Relaxed structures: La14InAl

One point defect at a time was put into La14InAl: In-on-La antisite (site 3 of 5); O interstitial. The perfect cell has 32 atoms. Its lattice was held, and the atoms relaxed.

A neutral In-on-La antisite (site 3 of 5) in La14InAl (P4/mmm), 32-atom cell, relaxed in r2SCAN:
{"group": "Fmmm", "cell": {"a": 14.433, "b": 14.433, "c": 21.08}, "sites": [["Al", "8g", 0.2443, 0, 0], ["In", "4b", 0, 0, 0.5], ["In", "8h", 0, 0.2466, 0], ["La", "4a", 0, 0, 0], ["La", "8c", 0, 0.25, 0.25], ["La", "8d", 0.25, 0, 0.25], ["La", "8e", 0.25, 0.25, 0], ["La", "8f", 0.25, 0.25, 0.25], ["La", "8i", 0, 0, 0.2431], ["La", "32p", 0.1218, 0.1167, 0.3865], ["La", "32p", 0.1297, 0.1239, 0.1184]]}

A neutral In-on-La antisite (site 3 of 5) in La14InAl (P4/mmm), 32-atom cell, relaxed in PBEsol:
{"group": "Fmmm", "cell": {"a": 14.162, "b": 14.162, "c": 20.3}, "sites": [["Al", "8g", 0.2458, 0, 0], ["In", "4b", 0, 0, 0.5], ["In", "8h", 0, 0.2481, 0], ["La", "4a", 0, 0, 0], ["La", "8c", 0, 0.25, 0.25], ["La", "8d", 0.25, 0, 0.25], ["La", "8e", 0.25, 0.25, 0], ["La", "8f", 0.25, 0.25, 0.25], ["La", "8i", 0, 0, 0.2464], ["La", "32p", 0.1228, 0.1187, 0.3835], ["La", "32p", 0.1277, 0.1233, 0.1201]]}

A neutral O interstitial in La14InAl (P4/mmm), 32-atom cell, relaxed in r2SCAN:
{"group": "Imm2", "cell": {"a": 10.206, "b": 21.08, "c": 10.206}, "sites": [["Al", "4d", 0, 0.2518, 0.5065], ["In", "4d", 0, 0.2523, 0.002], ["La", "2a", 0, 0, 0.5208], ["La", "2a", 0, 0, 0.9905], ["La", "2b", 0, 0.5, 0.0016], ["La", "2b", 0, 0.5, 0.5097], ["La", "4c", 0.2447, 0, 0.756], ["La", "4c", 0.2447, 0.5, 0.7556], ["La", "4d", 0, 0.1336, 0.2594], ["La", "4d", 0, 0.1341, 0.7517], ["La", "4d", 0, 0.3683, 0.26], ["La", "4d", 0, 0.3765, 0.753], ["La", "8e", 0.2432, 0.1316, 0.5072], ["La", "8e", 0.2441, 0.2489, 0.2547], ["La", "8e", 0.2479, 0.3678, 0.5036], ["O", "2b", 0, 0.5, 0.7568]]}

A neutral O interstitial in La14InAl (P4/mmm), 32-atom cell, relaxed in PBEsol:
{"group": "Imm2", "cell": {"a": 10.014, "b": 20.3, "c": 10.014}, "sites": [["Al", "4d", 0, 0.2511, 0.5078], ["In", "4d", 0, 0.2514, 0.0015], ["La", "2a", 0, 0, 0.512], ["La", "2a", 0, 0, 0.9992], ["La", "2b", 0, 0.5, 0.0041], ["La", "2b", 0, 0.5, 0.5072], ["La", "4c", 0.246, 0.5, 0.7554], ["La", "4c", 0.2469, 0, 0.7554], ["La", "4d", 0, 0.1303, 0.7525], ["La", "4d", 0, 0.1316, 0.2593], ["La", "4d", 0, 0.3699, 0.2595], ["La", "4d", 0, 0.3752, 0.7531], ["La", "8e", 0.2443, 0.1302, 0.5066], ["La", "8e", 0.2448, 0.2496, 0.2546], ["La", "8e", 0.2479, 0.3696, 0.5042], ["O", "2b", 0, 0.5, 0.7565]]}
